Relaxed structures: ZnGaAlS4

In ZnGaAlS4, every Ga atom was replaced by B, In or Bi. Each began in the structure of ZnGaAlS4, and the atoms and the lattice relaxed within its symmetry.

ZnInAlS4 (I-4), held on the lattice of ZnGaAlS4, relaxed in LDA (GPAW):
{"group": "I-4", "cell": {"a": 5.186, "c": 10.282}, "sites": [["Al", "2b", 0, 0, 0.5], ["In", "2d", 0, 0.5, 0.75], ["S", "8g", 0.2137, 0.278, 0.3728], ["Zn", "2a", 0, 0, 0]]}
